Relaxed structures: Ba2HfZrO6

In Ba2HfZrO6, one O atom in 18 (next to 2 Hf) was replaced by N, F or Cl. All runs used one cell of 30 atoms, in which the atoms and the lattice relaxed.

N substituting for O (next to 2 Hf) in Ba2HfZrO6 (P4/mmm), 1 in 18, spin-polarized, relaxed in PBEsol (VASP):
{"group": "C2/m", "cell": {"a": 11.856, "b": 8.327, "c": 9.356, "beta": 108.14}, "sites": [["Ba", "4f", 0.25, 0.25, 0.5], ["Ba", "8j", 0.0827, 0.2492, 0.8321], ["Hf", "2d", 0, 0.5, 0.5], ["Hf", "4i", 0.1702, 0, 0.1702], ["N", "2a", 0, 0, 0], ["O", "2b", 0, 0.5, 0], ["O", "4h", 0, 0.251, 0.5], ["O", "4i", 0.0839, 0.5, 0.3343], ["O", "4i", 0.091, 0, 0.3411], ["O", "4i", 0.1643, 0.5, 0.6642], ["O", "4i", 0.1652, 0, 0.6731], ["O", "4i", 0.2431, 0.5, 0.9925], ["O", "8j", 0.1628, 0.2476, 0.1637], ["Zr", "2c", 0, 0, 0.5], ["Zr", "4i", 0.1658, 0.5, 0.1646]]}

F substituting for O (next to 2 Hf) in Ba2HfZrO6 (P4/mmm), 1 in 18, relaxed in PBEsol (VASP):
{"group": "C2/m", "cell": {"a": 11.828, "b": 8.35, "c": 9.34, "beta": 108.16}, "sites": [["Ba", "4f", 0.25, 0.25, 0.5], ["Ba", "8j", 0.0824, 0.2512, 0.8308], ["F", "2a", 0, 0, 0], ["Hf", "2d", 0, 0.5, 0.5], ["Hf", "4i", 0.1762, 0, 0.1758], ["O", "2b", 0, 0.5, 0], ["O", "4h", 0, 0.2521, 0.5], ["O", "4i", 0.0797, 0, 0.3255], ["O", "4i", 0.0819, 0.5, 0.334], ["O", "4i", 0.166, 0.5, 0.6664], ["O", "4i", 0.1684, 0, 0.6639], ["O", "4i", 0.2443, 0, 0.9982], ["O", "8j", 0.1637, 0.2461, 0.1635], ["Zr", "2c", 0, 0, 0.5], ["Zr", "4i", 0.1664, 0.5, 0.1665]]}

Cl substituting for O (next to 2 Hf) in Ba2HfZrO6 (P4/mmm), 1 in 18, relaxed in PBEsol (VASP):
{"group": "C2/m", "cell": {"a": 12.002, "b": 8.343, "c": 9.407, "beta": 106.5}, "sites": [["Ba", "4f", 0.25, 0.25, 0.5], ["Ba", "8j", 0.0807, 0.2577, 0.8236], ["Cl", "2a", 0, 0, 0], ["Hf", "2d", 0, 0.5, 0.5], ["Hf", "4i", 0.1895, 0, 0.1904], ["O", "2b", 0, 0.5, 0], ["O", "4h", 0, 0.2519, 0.5], ["O", "4i", 0.082, 0.5, 0.3325], ["O", "4i", 0.0928, 0, 0.3403], ["O", "4i", 0.159, 0.5, 0.6576], ["O", "4i", 0.1627, 0, 0.6728], ["O", "4i", 0.2409, 0.5, 0.9862], ["O", "8j", 0.175, 0.247, 0.1755], ["Zr", "2c", 0, 0, 0.5], ["Zr", "4i", 0.1687, 0.5, 0.1648]]}
